Relaxed structures: Fe2Pt5Ni3

The amount of Ir in Fe2Pt5Ni3 was varied, by putting it in place of one Pt atom (site 2 of 3) in cells of 50, 20 and 10 atoms. In each cell the atoms and the lattice relaxed.

Fe2Pt5Ni3 (P4/mmm), spin-polarized, relaxed in LDA (VASP) (doubtful):
{"group": "P4/mmm", "cell": {"a": 2.665, "c": 17.866}, "sites": [["Fe", "2h", 0.5, 0.5, 0.299], ["Ni", "1d", 0.5, 0.5, 0.5], ["Ni", "2h", 0.5, 0.5, 0.0981], ["Pt", "1a", 0, 0, 0], ["Pt", "2g", 0, 0, 0.1986], ["Pt", "2g", 0, 0, 0.3993]]}

Fe2Pt5Ni3 (P4/mmm), spin-polarized, relaxed in rMS-RPBEl (VASP):
{"group": "P4/mmm", "cell": {"a": 2.695, "c": 18.251}, "sites": [["Fe", "2h", 0.5, 0.5, 0.2988], ["Ni", "1d", 0.5, 0.5, 0.5], ["Ni", "2h", 0.5, 0.5, 0.0972], ["Pt", "1a", 0, 0, 0], ["Pt", "2g", 0, 0, 0.1964], ["Pt", "2g", 0, 0, 0.4008]]}

Fe2Pt5Ni3 (P4/mmm), spin-polarized, relaxed in r2SCAN+rVV10 (our DFT code):
{"group": "P4/mmm", "cell": {"a": 2.705, "c": 18.158}, "sites": [["Fe", "2h", 0.5, 0.5, 0.2988], ["Ni", "1d", 0.5, 0.5, 0.5], ["Ni", "2h", 0.5, 0.5, 0.0972], ["Pt", "1a", 0, 0, 0], ["Pt", "2g", 0, 0, 0.197], ["Pt", "2g", 0, 0, 0.4007]]}

Fe2Pt5Ni3 (P4/mmm), spin-polarized, relaxed in HSE06 (our DFT code):
{"group": "P4/mmm", "cell": {"a": 2.751, "c": 18.31}, "sites": [["Fe", "2h", 0.5, 0.5, 0.2992], ["Ni", "1d", 0.5, 0.5, 0.5], ["Ni", "2h", 0.5, 0.5, 0.098], ["Pt", "1a", 0, 0, 0], ["Pt", "2g", 0, 0, 0.1968], ["Pt", "2g", 0, 0, 0.4016]]}

Fe2Pt5Ni3 (P4/mmm), spin-polarized, relaxed in HSE12s (our DFT code):
{"group": "P4/mmm", "cell": {"a": 2.826, "c": 17.891}, "sites": [["Fe", "2h", 0.5, 0.5, 0.2987], ["Ni", "1d", 0.5, 0.5, 0.5], ["Ni", "2h", 0.5, 0.5, 0.0977], ["Pt", "1a", 0, 0, 0], ["Pt", "2g", 0, 0, 0.1947], ["Pt", "2g", 0, 0, 0.4031]]}

Ir substituting for Pt (site 2 of 3) in Fe2Pt5Ni3 (P4/mmm), 4% Ir, spin-polarized, relaxed in r2SCAN (our DFT code):
{"group": "P4/m", "cell": {"a": 6.065, "c": 18.246}, "sites": [["Fe", "2h", 0.5, 0.5, 0.2986], ["Fe", "8l", 0.1011, 0.3006, 0.2985], ["Ir", "1a", 0, 0, 0], ["Ni", "1d", 0.5, 0.5, 0.5], ["Ni", "2h", 0.5, 0.5, 0.0965], ["Ni", "4k", 0.0985, 0.3006, 0.5], ["Ni", "8l", 0.0989, 0.2967, 0.0965], ["Pt", "2g", 0, 0, 0.1979], ["Pt", "2g", 0, 0, 0.4004], ["Pt", "4j", 0.1996, 0.6035, 0], ["Pt", "8l", 0.1999, 0.6, 0.4006], ["Pt", "8l", 0.2001, 0.6001, 0.1963]]}

Ir substituting for Pt (site 2 of 3) in Fe2Pt5Ni3 (P4/mmm), 4% Ir, spin-polarized, relaxed in PBEsol (our DFT code):
{"group": "P4/m", "cell": {"a": 5.996, "c": 18.124}, "sites": [["Fe", "2h", 0.5, 0.5, 0.2989], ["Fe", "8l", 0.1004, 0.3006, 0.299], ["Ir", "1a", 0, 0, 0], ["Ni", "1d", 0.5, 0.5, 0.5], ["Ni", "2h", 0.5, 0.5, 0.0973], ["Ni", "4k", 0.0999, 0.3, 0.5], ["Ni", "8l", 0.0987, 0.2967, 0.0972], ["Pt", "2g", 0, 0, 0.1988], ["Pt", "2g", 0, 0, 0.3997], ["Pt", "4j", 0.1995, 0.6032, 0], ["Pt", "8l", 0.2001, 0.6001, 0.3997], ["Pt", "8l", 0.2001, 0.6001, 0.1978]]}

Ir substituting for Pt (site 2 of 3) in Fe2Pt5Ni3 (P4/mmm), 4% Ir, spin-polarized, relaxed in r2SCAN+rVV10 (our DFT code):
{"group": "P4/m", "cell": {"a": 6.044, "c": 18.158}, "sites": [["Fe", "2h", 0.5, 0.5, 0.2987], ["Fe", "8l", 0.1009, 0.3005, 0.2985], ["Ir", "1a", 0, 0, 0], ["Ni", "1d", 0.5, 0.5, 0.5], ["Ni", "2h", 0.5, 0.5, 0.0966], ["Ni", "4k", 0.0993, 0.3001, 0.5], ["Ni", "8l", 0.099, 0.297, 0.0966], ["Pt", "2g", 0, 0, 0.1977], ["Pt", "2g", 0, 0, 0.4005], ["Pt", "4j", 0.1996, 0.6032, 0], ["Pt", "8l", 0.1999, 0.6, 0.4006], ["Pt", "8l", 0.2001, 0.6002, 0.1963]]}

Ir substituting for Pt (site 2 of 3) in Fe2Pt5Ni3 (P4/mmm), 10% Ir, spin-polarized, relaxed in r2SCAN (our DFT code):
{"group": "I4/mmm", "cell": {"a": 3.832, "c": 36.468}, "sites": [["Fe", "8g", 0, 0.5, 0.1492], ["Ir", "2a", 0, 0, 0], ["Ni", "4d", 0, 0.5, 0.25], ["Ni", "8g", 0, 0.5, 0.0478], ["Pt", "2b", 0, 0, 0.5], ["Pt", "4e", 0, 0, 0.0986], ["Pt", "4e", 0, 0, 0.2002], ["Pt", "4e", 0, 0, 0.2998], ["Pt", "4e", 0, 0, 0.4021]]}

Ir substituting for Pt (site 2 of 3) in Fe2Pt5Ni3 (P4/mmm), 10% Ir, spin-polarized, relaxed in PBEsol (our DFT code):
{"group": "I4/mmm", "cell": {"a": 3.792, "c": 36.099}, "sites": [["Fe", "8g", 0, 0.5, 0.1491], ["Ir", "2a", 0, 0, 0], ["Ni", "4d", 0, 0.5, 0.25], ["Ni", "8g", 0, 0.5, 0.0479], ["Pt", "2b", 0, 0, 0.5], ["Pt", "4e", 0, 0, 0.0985], ["Pt", "4e", 0, 0, 0.1996], ["Pt", "4e", 0, 0, 0.3004], ["Pt", "4e", 0, 0, 0.4015]]}

Ir substituting for Pt (site 2 of 3) in Fe2Pt5Ni3 (P4/mmm), 10% Ir, spin-polarized, relaxed in r2SCAN+rVV10 (our DFT code):
{"group": "I4/mmm", "cell": {"a": 3.819, "c": 36.309}, "sites": [["Fe", "8g", 0, 0.5, 0.1492], ["Ir", "2a", 0, 0, 0], ["Ni", "4d", 0, 0.5, 0.25], ["Ni", "8g", 0, 0.5, 0.0479], ["Pt", "2b", 0, 0, 0.5], ["Pt", "4e", 0, 0, 0.0986], ["Pt", "4e", 0, 0, 0.2002], ["Pt", "4e", 0, 0, 0.2998], ["Pt", "4e", 0, 0, 0.4021]]}

Ir substituting for Pt (site 2 of 3) in Fe2Pt5Ni3 (P4/mmm), 20% Ir, spin-polarized, relaxed in r2SCAN (our DFT code):
10
Lattice="2.7051 0 0 0 2.7051 0 0 0 18.2419" pbc="T T T"
Ir 0 0 0
Ni 1.353 1.353 1.735
Pt 0 0 3.586
Fe 1.353 1.353 5.438
Pt 0 0 7.301
Ni 1.353 1.353 9.121
Pt 0 0 10.941
Fe 1.353 1.353 12.804
Pt 0 0 14.656
Ni 1.353 1.353 16.506

Ir substituting for Pt (site 2 of 3) in Fe2Pt5Ni3 (P4/mmm), 20% Ir, spin-polarized, relaxed in PBEsol (our DFT code):
10
Lattice="2.6742 0 0 0 2.6742 0 0 0 18.0655" pbc="T T T"
Ir 0 0 0
Ni 1.337 1.337 1.706
Pt 0 0 3.546
Fe 1.337 1.337 5.375
Pt 0 0 7.206
Ni 1.337 1.337 9.033
Pt 0 0 10.86
Fe 1.337 1.337 12.691
Pt 0 0 14.519
Ni 1.337 1.337 16.359

Ir substituting for Pt (site 2 of 3) in Fe2Pt5Ni3 (P4/mmm), 20% Ir, spin-polarized, relaxed in LDA (VASP):
10
Lattice="2.6555 0 0 0 2.6555 0 0 0 17.8755" pbc="T T T"
Ir 0 0 0
Ni 1.328 1.328 1.7
Pt 0 0 3.528
Fe 1.328 1.328 5.326
Pt 0 0 7.129
Ni 1.328 1.328 8.938
Pt 0 0 10.746
Fe 1.328 1.328 12.549
Pt 0 0 14.348
Ni 1.328 1.328 16.175

Ir substituting for Pt (site 2 of 3) in Fe2Pt5Ni3 (P4/mmm), 20% Ir, spin-polarized, relaxed in r2SCAN+rVV10 (our DFT code):
10
Lattice="2.6958 0 0 0 2.6958 0 0 0 18.1564" pbc="T T T"
Ir 0 0 0
Ni 1.348 1.348 1.729
Pt 0 0 3.568
Fe 1.348 1.348 5.413
Pt 0 0 7.267
Ni 1.348 1.348 9.078
Pt 0 0 10.889
Fe 1.348 1.348 12.743
Pt 0 0 14.589
Ni 1.348 1.348 16.428

Ir substituting for Pt (site 2 of 3) in Fe2Pt5Ni3 (P4/mmm), 20% Ir, spin-polarized, relaxed in HSE06 (our DFT code):
10
Lattice="2.7358 0 0 0 2.7358 0 0 0 18.3275" pbc="T T T"
Ir 0 0 0
Ni 1.368 1.368 1.752
Pt 0 0 3.576
Fe 1.368 1.368 5.46
Pt 0 0 7.349
Ni 1.368 1.368 9.164
Pt 0 0 10.978
Fe 1.368 1.368 12.868
Pt 0 0 14.752
Ni 1.368 1.368 16.575

Ir substituting for Pt (site 2 of 3) in Fe2Pt5Ni3 (P4/mmm), 20% Ir, spin-polarized, relaxed in HSE12s (our DFT code):
10
Lattice="2.829 0 0 0 2.829 0 0 0 17.6989" pbc="T T T"
Ir 0 0 0
Ni 1.414 1.414 1.664
Pt 0 0 3.399
Fe 1.414 1.414 5.254
Pt 0 0 7.128
Ni 1.414 1.414 8.849
Pt 0 0 10.571
Fe 1.414 1.414 12.445
Pt 0 0 14.299
Ni 1.414 1.414 16.035
